Relaxed structures: BaHgGe

Superlattices of BaHgGe and CaHgGe were built with (0001) interfaces. Each has n planes of Ba and then n of Ca, and n was varied. Each stands free: its atoms and lattice relaxed, so the two kinds of layer share one in-plane lattice. The two pure crystals are given unstrained, in the same structure.

BaHgGe (P63/mmc), unstable to distortion according to a learned potential, relaxed in PBEsol (GPAW):
{"group": "P6_3/mmc", "cell": {"a": 4.65, "c": 9.48}, "sites": [["Ba", "2a", 0, 0, 0], ["Ge", "2d", "1/3", "2/3", 0.75], ["Hg", "2c", "1/3", "2/3", 0.25]]}

BaCaHg2Ge2 (P-3m1), 1 + 1 superlattice, relaxed in PBEsol (GPAW):
{"group": "P-3m1", "cell": {"a": 4.621, "c": 8.448}, "sites": [["Ba", "1b", 0, 0, 0.5], ["Ca", "1a", 0, 0, 0], ["Ge", "2d", "1/3", "2/3", 0.7594], ["Hg", "2d", "1/3", "2/3", 0.2015]]}

BaCaHg2Ge2 (P-6m2), 2 + 2 superlattice, unstable to distortion according to a learned potential, relaxed in PBEsol (GPAW):
{"group": "P-6m2", "cell": {"a": 4.623, "c": 16.97}, "sites": [["Ba", "2g", 0, 0, 0.359], ["Ca", "2g", 0, 0, 0.1127], ["Ge", "1e", "2/3", "1/3", 0], ["Ge", "1f", "2/3", "1/3", 0.5], ["Ge", "2h", "1/3", "2/3", 0.2331], ["Hg", "1c", "1/3", "2/3", 0], ["Hg", "1d", "1/3", "2/3", 0.5], ["Hg", "2i", "2/3", "1/3", 0.2077]]}

CaHgGe (P63/mmc), unstable to distortion according to a learned potential, relaxed in PBEsol (GPAW):
{"group": "P6_3/mmc", "cell": {"a": 4.521, "c": 8.022}, "sites": [["Ca", "2a", 0, 0, 0], ["Ge", "2d", "1/3", "2/3", 0.75], ["Hg", "2c", "1/3", "2/3", 0.25]]}
